Relaxed structures: SnPt4Se10

Sheets with different numbers of layers were taken from layered SnPt4Se10, stacked as in the bulk. Each sheet stands free in vacuum, and its atoms and in-plane lattice relaxed.

A sheet of SnPt4Se10 (C2/m), 1 layer, relaxed in PBE+D3(BJ) (VASP):
15
Lattice="16.2105 -0.0002 0 -0.4296 3.7076 0 0 0 15.9384" pbc="T T F"
Se 10.607 3.108 6.439
Se 1.064 0.123 6.642
Se 7.291 0.845 6.574
Se 13.885 1.609 6.632
Se 4.028 2.345 6.659
Pt 3.185 0.369 7.976
Sn 9.594 1.112 7.969
Pt -0.207 1.855 7.963
Pt 6.146 2.591 7.988
Pt 12.613 3.34 7.951
Se 5.303 0.615 9.306
Se 1.914 2.1 9.297
Se 14.731 3.586 9.28
Se 11.897 1.379 9.364
Se 8.152 2.823 9.499

A sheet of SnPt4Se10 (C2/m), 2 layers, relaxed in PBE+D3(BJ) (VASP):
30
Lattice="16.3177 -0.0005 0 -0.4325 3.7326 0 0 0 20.9464" pbc="T T F"
Se 10.713 3.133 6.259
Se 7.273 0.843 6.449
Se 1.079 0.125 6.636
Se 13.997 1.622 6.571
Se 3.998 2.355 6.642
Sn 9.65 1.118 7.725
Pt 16.097 1.865 7.933
Pt 6.167 2.606 7.894
Pt 12.681 3.361 7.853
Pt 3.19 0.37 7.986
Se 5.361 0.621 9.232
Se 11.889 1.378 9.203
Se 14.792 3.605 9.198
Se 1.903 2.112 9.272
Se 8.24 2.846 9.285
Se 1.067 0.124 11.715
Se 7.52 0.871 11.748
Se 14.072 1.631 11.662
Se 4.092 2.366 11.674
Se 10.423 3.099 11.744
Pt 3.237 0.375 12.96
Pt 6.215 2.612 13.014
Pt 9.631 1.116 13.094
Pt -0.172 1.871 13.053
Sn 12.662 3.359 13.222
Se 5.348 0.62 14.311
Se 1.997 2.123 14.304
Se 8.316 2.855 14.375
Se 15.039 3.634 14.497
Se 11.599 1.344 14.687
